Relaxed structures: HfTiNi2Si2

One point defect at a time was put into HfTiNi2Si2: Si vacancy (4-fold site); Ni vacancy (next to 3 Hf, 4 Si and 1 Ti). The perfect cell has 24 atoms. Its lattice was held, and the atoms relaxed.

HfTiNi2Si2 (R3m), relaxed in r2SCAN:
{"group": "R3m", "cell": {"a": 3.991, "c": 19.631}, "sites": [["Hf", "3a", 0, 0, 0.7501], ["Ni", "3a", 0, 0, 0.3713], ["Ni", "3a", 0, 0, 0.8775], ["Si", "3a", 0, 0, 0.5031], ["Si", "3a", 0, 0, 0.9976], ["Ti", "3a", 0, 0, 0.2504]]}

A neutral Si vacancy (4-fold site) in HfTiNi2Si2 (R3m), 24-atom cell, relaxed in r2SCAN:
{"group": "R3m", "cell": {"a": 7.982, "c": 19.631}, "sites": [["Hf", "3a", 0, 0, 0.2459], ["Hf", "9b", 0.1687, 0.3375, 0.5846], ["Ni", "3a", 0, 0, 0.1214], ["Ni", "3a", 0, 0, 0.6278], ["Ni", "9b", 0.0007, 0.5003, 0.1235], ["Ni", "9b", 0.1738, 0.3476, 0.961], ["Si", "3a", 0, 0, 0.4995], ["Si", "9b", 0.0026, 0.5013, 0.4954], ["Si", "9b", 0.1681, 0.3361, 0.3363], ["Ti", "3a", 0, 0, 0.7499], ["Ti", "9b", 0.1696, 0.3391, 0.0836]]}

A neutral Si vacancy (4-fold site) in HfTiNi2Si2 (R3m), 24-atom cell, relaxed in PBEsol:
{"group": "R3m", "cell": {"a": 7.947, "c": 19.55}, "sites": [["Hf", "3a", 0, 0, 0.2455], ["Hf", "9b", 0.1689, 0.3378, 0.5846], ["Ni", "3a", 0, 0, 0.1206], ["Ni", "3a", 0, 0, 0.6277], ["Ni", "9b", 0.0007, 0.5004, 0.1237], ["Ni", "9b", 0.1736, 0.3471, 0.9612], ["Si", "3a", 0, 0, 0.4995], ["Si", "9b", 0.0025, 0.5013, 0.4952], ["Si", "9b", 0.1681, 0.3361, 0.3364], ["Ti", "3a", 0, 0, 0.75], ["Ti", "9b", 0.1696, 0.3392, 0.0837]]}

A neutral Ni vacancy (next to 3 Hf, 4 Si and 1 Ti) in HfTiNi2Si2 (R3m), 24-atom cell, relaxed in r2SCAN:
{"group": "R3m", "cell": {"a": 7.982, "c": 19.631}, "sites": [["Hf", "3a", 0, 0, 0.7473], ["Hf", "9b", 0.0336, 0.5168, 0.754], ["Ni", "3a", 0, 0, 0.6217], ["Ni", "9b", 0.0036, 0.5018, 0.1269], ["Ni", "9b", 0.1682, 0.3364, 0.9569], ["Si", "3a", 0, 0, 0.4986], ["Si", "3a", 0, 0, 0.9908], ["Si", "9b", 0.0092, 0.5046, 0.999], ["Si", "9b", 0.0127, 0.5063, 0.5042], ["Ti", "3a", 0, 0, 0.2395], ["Ti", "9b", 0.0075, 0.5038, 0.2502]]}

A neutral Ni vacancy (next to 3 Hf, 4 Si and 1 Ti) in HfTiNi2Si2 (R3m), 24-atom cell, relaxed in PBEsol:
{"group": "R3m", "cell": {"a": 7.947, "c": 19.55}, "sites": [["Hf", "3a", 0, 0, 0.2472], ["Hf", "9b", 0.0352, 0.5176, 0.254], ["Ni", "3a", 0, 0, 0.1217], ["Ni", "9b", 0.0038, 0.5019, 0.6268], ["Ni", "9b", 0.1683, 0.3365, 0.457], ["Si", "3a", 0, 0, 0.4903], ["Si", "3a", 0, 0, 0.9985], ["Si", "9b", 0.0095, 0.5048, 0.4991], ["Si", "9b", 0.0131, 0.5066, 0.0043], ["Ti", "3a", 0, 0, 0.7392], ["Ti", "9b", 0.0077, 0.5038, 0.7503]]}
